Relaxed structures: MgNi2In

In MgNi2In, every Mg atom was replaced by Al, Zn or Ag. Each began in the structure of MgNi2In, and the atoms and the lattice relaxed within its symmetry.

MgNi2In (P63/mmc), relaxed in OFR2 (VASP):
{"group": "P6_3/mmc", "cell": {"a": 4.253, "c": 7.563}, "sites": [["In", "2c", "1/3", "2/3", 0.25], ["Mg", "2a", 0, 0, 0], ["Ni", "4f", "1/3", "2/3", 0.5916]]}

AlNi2In (P63/mmc), relaxed in PBEsol (our DFT code):
{"group": "P6_3/mmc", "cell": {"a": 4.047, "c": 7.895}, "sites": [["Al", "2a", 0, 0, 0], ["In", "2c", "1/3", "2/3", 0.25], ["Ni", "4f", "1/3", "2/3", 0.5824]]}

AlNi2In (P63/mmc), relaxed in r2SCAN+rVV10 (our DFT code):
{"group": "P6_3/mmc", "cell": {"a": 4.043, "c": 7.916}, "sites": [["Al", "2a", 0, 0, 0], ["In", "2c", "1/3", "2/3", 0.25], ["Ni", "4f", "1/3", "2/3", 0.5822]]}

AlNi2In (P63/mmc), relaxed in OFR2 (VASP):
{"group": "P6_3/mmc", "cell": {"a": 4.041, "c": 7.923}, "sites": [["Al", "2a", 0, 0, 0], ["In", "2c", "1/3", "2/3", 0.25], ["Ni", "4f", "1/3", "2/3", 0.5824]]}

ZnNi2In (P63/mmc), relaxed in PBEsol (our DFT code):
{"group": "P6_3/mmc", "cell": {"a": 4.071, "c": 7.749}, "sites": [["In", "2c", "1/3", "2/3", 0.25], ["Ni", "4f", "1/3", "2/3", 0.5839], ["Zn", "2a", 0, 0, 0]]}

ZnNi2In (P63/mmc), relaxed in r2SCAN+rVV10 (our DFT code):
{"group": "P6_3/mmc", "cell": {"a": 4.068, "c": 7.76}, "sites": [["In", "2c", "1/3", "2/3", 0.25], ["Ni", "4f", "1/3", "2/3", 0.584], ["Zn", "2a", 0, 0, 0]]}

ZnNi2In (P63/mmc), relaxed in OFR2 (VASP):
{"group": "P6_3/mmc", "cell": {"a": 4.071, "c": 7.758}, "sites": [["In", "2c", "1/3", "2/3", 0.25], ["Ni", "4f", "1/3", "2/3", 0.5842], ["Zn", "2a", 0, 0, 0]]}

AgNi2In (P63/mmc), relaxed in PBEsol (our DFT code):
{"group": "P6_3/mmc", "cell": {"a": 4.257, "c": 7.556}, "sites": [["Ag", "2a", 0, 0, 0], ["In", "2c", "1/3", "2/3", 0.25], ["Ni", "4f", "1/3", "2/3", 0.5913]]}

AgNi2In (P63/mmc), relaxed in r2SCAN+rVV10 (our DFT code):
{"group": "P6_3/mmc", "cell": {"a": 4.266, "c": 7.555}, "sites": [["Ag", "2a", 0, 0, 0], ["In", "2c", "1/3", "2/3", 0.25], ["Ni", "4f", "1/3", "2/3", 0.5921]]}

AgNi2In (P63/mmc), relaxed in OFR2 (VASP):
{"group": "P6_3/mmc", "cell": {"a": 4.259, "c": 7.568}, "sites": [["Ag", "2a", 0, 0, 0], ["In", "2c", "1/3", "2/3", 0.25], ["Ni", "4f", "1/3", "2/3", 0.5918]]}

AgNi2In (P63/mmc), held on the lattice of MgNi2In, relaxed in r2SCAN (our DFT code):
{"group": "P6_3/mmc", "cell": {"a": 4.276, "c": 7.583}, "sites": [["Ag", "2a", 0, 0, 0], ["In", "2c", "1/3", "2/3", 0.25], ["Ni", "4f", "1/3", "2/3", 0.592]]}

AgNi2In (P63/mmc), held on the lattice of MgNi2In, relaxed in PBEsol (our DFT code):
{"group": "P6_3/mmc", "cell": {"a": 4.262, "c": 7.552}, "sites": [["Ag", "2a", 0, 0, 0], ["In", "2c", "1/3", "2/3", 0.25], ["Ni", "4f", "1/3", "2/3", 0.5912]]}

AgNi2In (P63/mmc), held on the lattice of MgNi2In, relaxed in r2SCAN+rVV10 (our DFT code):
{"group": "P6_3/mmc", "cell": {"a": 4.259, "c": 7.56}, "sites": [["Ag", "2a", 0, 0, 0], ["In", "2c", "1/3", "2/3", 0.25], ["Ni", "4f", "1/3", "2/3", 0.5922]]}

AgNi2In (P63/mmc), held on the lattice of MgNi2In, relaxed in OFR2 (VASP):
{"group": "P6_3/mmc", "cell": {"a": 4.253, "c": 7.563}, "sites": [["Ag", "2a", 0, 0, 0], ["In", "2c", "1/3", "2/3", 0.25], ["Ni", "4f", "1/3", "2/3", 0.5918]]}
